Relaxed structures: MgY4ScOs2

In MgY4ScOs2, every Os atom was replaced by Fe, Rh or Ir. Each began in the structure of MgY4ScOs2, and the atoms and the lattice relaxed within its symmetry.

MgY4ScFe2 (R-3m), held on the lattice of MgY4ScOs2, spin-polarized, relaxed in PBE (GPAW):
{"group": "R-3m", "cell": {"a": 5.01, "c": 24.748}, "sites": [["Fe", "6c", 0, 0, 0.2574], ["Mg", "3b", 0, 0, 0.5], ["Sc", "3a", 0, 0, 0], ["Y", "6c", 0, 0, 0.1256], ["Y", "6c", 0, 0, 0.3771]]}
